Relaxed structures: HgZn4S2Te3

Biaxial strain was applied to HgZn4S2Te3 in the (001) plane. Positive strain is tensile. Indices refer to the conventional cell of the ordered crystal (Cm). The atoms and the rest of the lattice relaxed, so that the only stress is the imposed one.

HgZn4S2Te3 (Cm), -0.75% biaxial strain in the (001) plane, relaxed in HSE06 (VASP):
{"group": "Cm", "cell": {"a": 13.79, "b": 4.184, "c": 10.272, "beta": 118.6}, "sites": [["Hg", "2a", 0.4863, 0.5, 0.4731], ["S", "2a", 0.3032, 0.5, 0.9608], ["S", "2a", 0.3841, 0, 0.3182], ["Te", "2a", 0.0041, 0, 0.7569], ["Te", "2a", 0.0959, 0.5, 0.1503], ["Te", "2a", 0.2115, 0, 0.5607], ["Zn", "2a", 0.1171, 0.5, 0.9073], ["Zn", "2a", 0.2093, 0, 0.3007], ["Zn", "2a", 0.3037, 0.5, 0.7321], ["Zn", "2a", 0.3848, 0, 0.0899]]}

HgZn4S2Te3 (Cm), -0.75% biaxial strain in the (001) plane, relaxed in PBEsol (VASP):
{"group": "Cm", "cell": {"a": 13.63, "b": 4.141, "c": 10.153, "beta": 118.59}, "sites": [["Hg", "2a", 0.4856, 0.5, 0.4716], ["S", "2a", 0.3035, 0.5, 0.9615], ["S", "2a", 0.383, 0, 0.3162], ["Te", "2a", 0.0045, 0, 0.7577], ["Te", "2a", 0.0955, 0.5, 0.1505], ["Te", "2a", 0.2128, 0, 0.5618], ["Zn", "2a", 0.1177, 0.5, 0.9079], ["Zn", "2a", 0.2091, 0, 0.3012], ["Zn", "2a", 0.3043, 0.5, 0.7334], ["Zn", "2a", 0.3841, 0, 0.0883]]}

HgZn4S2Te3 (Cm), -0.75% biaxial strain in the (001) plane, relaxed in r2SCAN (VASP):
{"group": "Cm", "cell": {"a": 13.719, "b": 4.171, "c": 10.222, "beta": 118.52}, "sites": [["Hg", "2a", 0.0138, 0, 0.5277], ["S", "2a", 0.1177, 0.5, 0.6848], ["S", "2a", 0.197, 0, 0.0392], ["Te", "2a", 0.2869, 0.5, 0.4381], ["Te", "2a", 0.4044, 0, 0.8491], ["Te", "2a", 0.4951, 0.5, 0.2415], ["Zn", "2a", 0.1159, 0.5, 0.9116], ["Zn", "2a", 0.1956, 0, 0.2668], ["Zn", "2a", 0.291, 0.5, 0.6992], ["Zn", "2a", 0.3825, 0, 0.092]]}

HgZn4S2Te3 (Cm), -1.5% biaxial strain in the (001) plane, relaxed in HSE06 (VASP):
{"group": "Cm", "cell": {"a": 13.686, "b": 4.152, "c": 10.286, "beta": 118.0}, "sites": [["Hg", "2a", 0.0139, 0, 0.5269], ["S", "2a", 0.1157, 0.5, 0.6821], ["S", "2a", 0.1967, 0, 0.0394], ["Te", "2a", 0.2882, 0.5, 0.4394], ["Te", "2a", 0.404, 0, 0.8498], ["Te", "2a", 0.4957, 0.5, 0.2435], ["Zn", "2a", 0.1155, 0.5, 0.9102], ["Zn", "2a", 0.1964, 0, 0.2677], ["Zn", "2a", 0.2909, 0.5, 0.6988], ["Zn", "2a", 0.3831, 0, 0.0923]]}

HgZn4S2Te3 (Cm), -1.5% biaxial strain in the (001) plane, relaxed in PBEsol (VASP):
{"group": "Cm", "cell": {"a": 13.527, "b": 4.11, "c": 10.17, "beta": 117.96}, "sites": [["Hg", "2a", 0.4855, 0.5, 0.4717], ["S", "2a", 0.3036, 0.5, 0.9612], ["S", "2a", 0.3833, 0, 0.3159], ["Te", "2a", 0.0047, 0, 0.7572], ["Te", "2a", 0.0956, 0.5, 0.1505], ["Te", "2a", 0.2131, 0, 0.5616], ["Zn", "2a", 0.1174, 0.5, 0.9083], ["Zn", "2a", 0.209, 0, 0.3017], ["Zn", "2a", 0.304, 0.5, 0.7336], ["Zn", "2a", 0.3838, 0, 0.0882]]}

HgZn4S2Te3 (Cm), -1.5% biaxial strain in the (001) plane, relaxed in r2SCAN (VASP):
{"group": "Cm", "cell": {"a": 13.615, "b": 4.14, "c": 10.237, "beta": 117.9}, "sites": [["Hg", "2a", 0.4862, 0.5, 0.4725], ["S", "2a", 0.303, 0.5, 0.9603], ["S", "2a", 0.3827, 0, 0.315], ["Te", "2a", 0.0051, 0, 0.7582], ["Te", "2a", 0.0957, 0.5, 0.1511], ["Te", "2a", 0.2135, 0, 0.5616], ["Zn", "2a", 0.117, 0.5, 0.9088], ["Zn", "2a", 0.2091, 0, 0.3013], ["Zn", "2a", 0.3041, 0.5, 0.7331], ["Zn", "2a", 0.3836, 0, 0.088]]}

HgZn4S2Te3 (Cm), -2.25% biaxial strain in the (001) plane, relaxed in HSE06 (VASP):
{"group": "Cm", "cell": {"a": 13.582, "b": 4.12, "c": 10.303, "beta": 117.39}, "sites": [["Hg", "2a", 0.0141, 0, 0.5267], ["S", "2a", 0.1154, 0.5, 0.6824], ["S", "2a", 0.1966, 0, 0.0397], ["Te", "2a", 0.2879, 0.5, 0.4395], ["Te", "2a", 0.4039, 0, 0.8498], ["Te", "2a", 0.4955, 0.5, 0.2438], ["Zn", "2a", 0.1157, 0.5, 0.9104], ["Zn", "2a", 0.1966, 0, 0.2676], ["Zn", "2a", 0.291, 0.5, 0.6983], ["Zn", "2a", 0.3833, 0, 0.092]]}

HgZn4S2Te3 (Cm), -2.25% biaxial strain in the (001) plane, relaxed in PBEsol (VASP):
{"group": "Cm", "cell": {"a": 13.424, "b": 4.078, "c": 10.19, "beta": 117.34}, "sites": [["Hg", "2a", 0.0145, 0, 0.528], ["S", "2a", 0.1164, 0.5, 0.6844], ["S", "2a", 0.1963, 0, 0.0391], ["Te", "2a", 0.2865, 0.5, 0.4385], ["Te", "2a", 0.4043, 0, 0.8495], ["Te", "2a", 0.4951, 0.5, 0.2432], ["Zn", "2a", 0.1165, 0.5, 0.9119], ["Zn", "2a", 0.1963, 0, 0.2663], ["Zn", "2a", 0.2912, 0.5, 0.6978], ["Zn", "2a", 0.383, 0, 0.0913]]}

HgZn4S2Te3 (Cm), -2.25% biaxial strain in the (001) plane, relaxed in r2SCAN (VASP):
{"group": "Cm", "cell": {"a": 13.512, "b": 4.108, "c": 10.255, "beta": 117.27}, "sites": [["Hg", "2a", 0.4859, 0.5, 0.473], ["S", "2a", 0.3031, 0.5, 0.9599], ["S", "2a", 0.3831, 0, 0.3147], ["Te", "2a", 0.0054, 0, 0.7581], ["Te", "2a", 0.0959, 0.5, 0.1512], ["Te", "2a", 0.2136, 0, 0.5612], ["Zn", "2a", 0.1169, 0.5, 0.9094], ["Zn", "2a", 0.209, 0, 0.3018], ["Zn", "2a", 0.3037, 0.5, 0.7327], ["Zn", "2a", 0.3835, 0, 0.0879]]}

HgZn4S2Te3 (Cm), -2.25% biaxial strain in the (001) plane, other dimensions held, relaxed in HSE06 (VASP):
{"group": "Cm", "cell": {"a": 13.581, "b": 4.12, "c": 10.204, "beta": 118.67}, "sites": [["Hg", "2a", 0.0144, 0, 0.5276], ["S", "2a", 0.116, 0.5, 0.6829], ["S", "2a", 0.1962, 0, 0.0388], ["Te", "2a", 0.2879, 0.5, 0.439], ["Te", "2a", 0.4043, 0, 0.8501], ["Te", "2a", 0.4958, 0.5, 0.244], ["Zn", "2a", 0.1156, 0.5, 0.9109], ["Zn", "2a", 0.1961, 0, 0.2667], ["Zn", "2a", 0.2908, 0.5, 0.6979], ["Zn", "2a", 0.3829, 0, 0.0921]]}

HgZn4S2Te3 (Cm), -2.25% biaxial strain in the (001) plane, other dimensions held, relaxed in PBEsol (VASP):
{"group": "Cm", "cell": {"a": 13.424, "b": 4.078, "c": 10.085, "beta": 118.68}, "sites": [["Hg", "2a", 0.0149, 0, 0.529], ["S", "2a", 0.117, 0.5, 0.685], ["S", "2a", 0.1959, 0, 0.038], ["Te", "2a", 0.2866, 0.5, 0.438], ["Te", "2a", 0.4047, 0, 0.8498], ["Te", "2a", 0.4955, 0.5, 0.2433], ["Zn", "2a", 0.1164, 0.5, 0.9125], ["Zn", "2a", 0.1957, 0, 0.2654], ["Zn", "2a", 0.291, 0.5, 0.6975], ["Zn", "2a", 0.3824, 0, 0.0913]]}

HgZn4S2Te3 (Cm), -2.25% biaxial strain in the (001) plane, other dimensions held, relaxed in r2SCAN (VASP):
{"group": "Cm", "cell": {"a": 13.511, "b": 4.108, "c": 10.156, "beta": 118.59}, "sites": [["Hg", "2a", 0.4853, 0.5, 0.4718], ["S", "2a", 0.3037, 0.5, 0.9609], ["S", "2a", 0.3824, 0, 0.3141], ["Te", "2a", 0.0051, 0, 0.7578], ["Te", "2a", 0.0955, 0.5, 0.1508], ["Te", "2a", 0.2135, 0, 0.5618], ["Zn", "2a", 0.1176, 0.5, 0.9093], ["Zn", "2a", 0.2091, 0, 0.3022], ["Zn", "2a", 0.3044, 0.5, 0.7338], ["Zn", "2a", 0.3835, 0, 0.0874]]}
